Crystal record: EuNbF7 (P21/m)

The starting structure is that of SrTaF7 (P21/m), with Sr replaced by Eu, and Ta replaced by Nb.

Method
VASP relaxed the atoms and the lattice in PBE+U, with PBE PAW potentials (F, Nb_pv, Eu), a 520 eV cutoff, Gaussian smearing of 0.05 eV, U = 6 eV on Eu f and 5×3×4 k-points along the computed cell's own vectors. The spins are collinear and spin–orbit coupling is left out, so no moment has an orbital part. An atom's moment is the part within a sphere round it, so the atoms' moments needn't add up to the cell's. In a test, a search of spin orders like the one below ended with antiparallel spins for three in four known antiferromagnets, and with parallel ones for seven in eight ferromagnets.

Computing times, on virtual CPUs of a shared server
Method | k-points | Work | Runs | Total CPU time
PBE+U (VASP) | 5×3×4 | 1 cell of 18 atoms, relaxed | 4 | 9.8 h
A total includes any relaxation, mostly from another method's geometry, and further runs for band edges, spin states, other properties or references, whose cells and meshes can differ.

The PBE+U formation energy is against the pure elements, each relaxed by the same method. It includes the fitted corrections of Wang et al. (2021) that the Materials Project uses: −0.462 eV for each F. In a test on known compounds, such values lay typically 0.05 eV per atom from measured enthalpies, and over 0.18 in one case of ten. It doesn't show whether the crystal is stable against other compounds.

Structure
The crystal is monoclinic, P21/m (No. 11), with a = 4.994 Å, b = 7.358 Å, c = 6.850 Å, β = 94.4°. These and the sites are of the conventional cell, and the computed one has 18 atoms.

Element | Site | Position | Spin moment in PBE+U (μB)
F | 2e | 0.6617, 1/4, 0.0470 | 0.00
F | 4f | 0.3263, 0.5249, 0.2189 | 0.00
F | 2e | 0.1794, 1/4, 0.9572 | 0.00
F | 4f | 0.1916, 0.0771, 0.6408 | −0.01
F | 2e | 0.5840, 1/4, 0.5040 | 0.00
Nb | 2e | 0.4683, 1/4, 0.7806 | 0.03
Eu | 2e | 0.0270, 1/4, 0.3190 | 6.72

Results
Net spin moment of the 18-atom cell: PBE+U gives 14.00 μB
Formation energy: PBE+U gives −3.691 eV/atom
Volume: PBE+U gives 13.94 Å³ per atom

In PBE+U the state given has parallel spins, and a gap at the computed k-points. Its spins started with sizes of 0.6 μB on Nb and 7 μB on Eu. The crystal was first relaxed from a start with parallel spins, and one other pattern of signs was then tried at that geometry. The first state is the one given. The other had antiparallel spins that cancel, and lay within 1 meV per atom of Eu of it, above or below. So small a difference leaves the true order open. The relaxation kept the symmetry of the atoms and their starting spins. Any distortions of under 0.02 Å were then averaged out.